Relaxed structures: MnS

The crystal structure of MnS at 2 GPa was changed from NiAs type to P4/nmm, rocksalt, wurtzite or zinc blende. The composition was held, and the atoms and the lattice relaxed at 2 GPa within each structure's symmetry.

MnS (P63/mmc), at 2 GPa, spin-polarized, relaxed in PBEsol (GPAW):
{"group": "P6_3/mmc", "cell": {"a": 3.163, "c": 5.69}, "sites": [["Mn", "2a", 0, 0, 0], ["S", "2c", "1/3", "2/3", 0.25]]}

MnS (P4/nmm), at 2 GPa, spin-polarized, relaxed in PBEsol (GPAW):
{"group": "P4/nmm", "origin": 2, "cell": {"a": 3.467, "c": 5.162}, "sites": [["Mn", "2a", 0.25, 0.75, 0], ["S", "2c", 0.25, 0.25, 0.2675]]}

MnS (Fm-3m), at 2 GPa, spin-polarized, relaxed in PBEsol (GPAW):
{"group": "Fm-3m", "cell": {"a": 4.896}, "sites": [["Mn", "4a", 0, 0, 0], ["S", "4b", 0, 0, 0.5]]}

MnS (P63mc), at 2 GPa, relaxed in PBEsol (GPAW) (doubtful):
{"group": "P6_3mc", "cell": {"a": 2.842, "c": 7.197}, "sites": [["Mn", "2b", "1/3", "2/3", 0.0334], ["S", "2b", "1/3", "2/3", 0.3426]]}

MnS (F-43m), at 2 GPa, spin-polarized, relaxed in PBEsol (GPAW):
{"group": "F-43m", "cell": {"a": 5.341}, "sites": [["Mn", "4a", 0, 0, 0], ["S", "4d", 0.25, 0.25, 0.75]]}
